Relaxed structures: ReSnS2Te2

In ReSnS2Te2, every Re atom was replaced by Mo, Ta or W. Each began in the structure of ReSnS2Te2, and the atoms and the lattice relaxed within its symmetry.

ReSnS2Te2 (Imm2), relaxed in LAK (VASP):
{"group": "Imm2", "cell": {"a": 7.002, "b": 8.694, "c": 11.64}, "sites": [["Re", "4c", 0.1866, 0.5, 0.884], ["S", "4c", 0.2459, 0.5, 0.0852], ["S", "4d", 0, 0.2778, 0.8951], ["Sn", "4d", 0, 0.2797, 0.1222], ["Te", "4c", 0.2001, 0.5, 0.6432], ["Te", "4d", 0, 0.2137, 0.3703]]}

MoSnS2Te2 (Imm2), relaxed in LAK (VASP):
{"group": "Imm2", "cell": {"a": 7.191, "b": 8.793, "c": 11.598}, "sites": [["Mo", "4c", 0.1867, 0, 0.8819], ["S", "4c", 0.2482, 0, 0.0905], ["S", "4d", 0, 0.2215, 0.8956], ["Sn", "4d", 0, 0.2101, 0.1239], ["Te", "4c", 0.1918, 0, 0.6388], ["Te", "4d", 0, 0.2843, 0.3693]]}

TaSnS2Te2 (Imm2), relaxed in LAK (VASP):
{"group": "Imm2", "cell": {"a": 7.325, "b": 8.661, "c": 12.306}, "sites": [["S", "4c", 0.2496, 0.5, 0.5875], ["S", "4d", 0, 0.2028, 0.8889], ["Sn", "4d", 0, 0.2246, 0.1106], ["Ta", "4c", 0.2353, 0, 0.8935], ["Te", "4c", 0.1894, 0, 0.6491], ["Te", "4d", 0, 0.2627, 0.3703]]}

WSnS2Te2 (Imm2), relaxed in LAK (VASP):
{"group": "Imm2", "cell": {"a": 7.176, "b": 8.698, "c": 11.738}, "sites": [["S", "4c", 0.2471, 0.5, 0.0848], ["S", "4d", 0, 0.2781, 0.8927], ["Sn", "4d", 0, 0.2817, 0.125], ["Te", "4c", 0.1936, 0.5, 0.6421], ["Te", "4d", 0, 0.2179, 0.3717], ["W", "4c", 0.1872, 0.5, 0.8836]]}
